Sc2Hf3C4O (R3m)

This crystal was derived from Sc2Hf3C4N (R3m; itself made from HfC by substitution) by replacing N by O.

The geometry is from PBEsol (VASP, 520 eV cutoff) under symmetry constraints. Values from the machine-learned potential MACE-MPA-0 follow a separate relaxation.

Computing times, on virtual CPUs of a shared server
Method | k-points | One run
PBEsol (VASP) | 12×12×12 | 2.9 min on 12 CPUs
MACE-MPA-0 | n/a | under 1 s on 1 CPU
One run is the wall time to compute the 10-atom cell from scratch, at fixed geometry with those k-points, plus any analysis of its bands, orbitals and charges, which differs between methods.

The density of states is a broadened average over interpolated bands, and can be 20% or more from the value at the Fermi level itself. The formation energy's elemental references include diamond-cubic C.

The crystal is trigonal (R3m). Its primitive cell in JSON:
{"lattice_angstrom": [[1.6266, 2.8174, 0.0], [-1.6266, 2.8174, 0.0], [0.0, -1.8783, 13.2858]], "species": ["C", "C", "C", "C", "O", "Sc", "Sc", "Hf", "Hf", "Hf"], "fractional": [[0.7026, 0.7026, 0.1079], [0.4986, 0.4986, 0.4959], [0.8989, 0.8989, 0.6966], [0.3021, 0.3021, 0.9063], [0.098, 0.098, 0.2939], [0.8026, 0.8026, 0.4079], [0.6, 0.6, 0.8], [0.9986, 0.9986, 0.9957], [0.398, 0.398, 0.1941], [0.2006, 0.2006, 0.6018]]}

At 0 K, MACE-MPA-0 finds no imaginary vibration in a supercell of 40 atoms.

Property | Method and value
Formation energy (eV/atom) | PBEsol gives −1.292, MACE-MPA-0 gives −1.282
Volume per atom (Å³) | PBEsol gives 12.18, MACE-MPA-0 gives 12.54
Bulk modulus (GPa) | MACE-MPA-0 gives 205
Density of states at E_F (states/eV per atom) | PBEsol gives 0.18

It has no band gap in PBEsol, and the states at the Fermi level are mainly C p, Hf d and Sc d.